Tetragonal YSn2 from first principles

YSn2 was built from YSi2 (I41/amd) by replacing Si by Sn.

Our DFT code relaxed the cell in r2SCAN, with our DFT code's soft PAW datasets, plane waves to 500 eV, Gaussian smearing of 0.1 eV. A copy was also relaxed with PBEsol (our DFT code), the machine-learned potential PET-OMat-S and GAM (VASP).

Computing times, on virtual CPUs of a shared AMD EPYC server
Method | k-points | One run
r2SCAN (our DFT code) | 10×10×10 | 1.8 min on 1 CPU
PBEsol (our DFT code) | 10×10×10 | 72 s on 1 CPU
GAM (VASP) | 10×10×10 | not given
r2SCAN+SOC (our DFT code) | 10×10×10 | 2.8 min on 2 CPUs
PET-OMat-S | n/a | 1.2 s on 1 CPU
One run is the wall time to compute the 6-atom cell from scratch, at fixed geometry with those k-points, plus any analysis of its bands, orbitals and charges, which differs between methods.

The cell's proportions changed by 27% as it relaxed. A machine-learned potential finds that this structure, once disturbed, distorts and gains at least 56 meV per atom. GAM is a nonseparable gradient functional of the Minnesota family, made for molecules, including those with transition metals. The density of states is a broadened average over interpolated bands, and can be 20% or more from the value at the Fermi level itself.

Formation energy (eV/atom): r2SCAN gives −0.400, PBEsol gives −0.427, PET-OMat-S gives −0.368, GAM gives −0.092
Volume per atom (Å³): r2SCAN gives 28.57, PBEsol gives 27.66, PET-OMat-S gives 29.09, GAM gives 29.74
Density of states at E_F (states/eV per atom): r2SCAN gives 0.46, PBEsol gives 0.48, GAM gives 0.74
Highest phonon at Γ (cm⁻¹): PBEsol gives 173, PET-OMat-S gives 159, GAM gives 161

It has no band gap in r2SCAN, and the states at the Fermi level are mainly Y d and Sn p.

At 0 K, r2SCAN finds almost no stiffness against one strain, though GAM finds no imaginary vibration at the zone centre.

The crystal is tetragonal, I41/amd (No. 141, origin choice 1), with a = 4.179 Å, c = 19.630 Å. Its sites are Sn 8e (0, 0, 0.0747); Y 4b (0, 0, 1/2).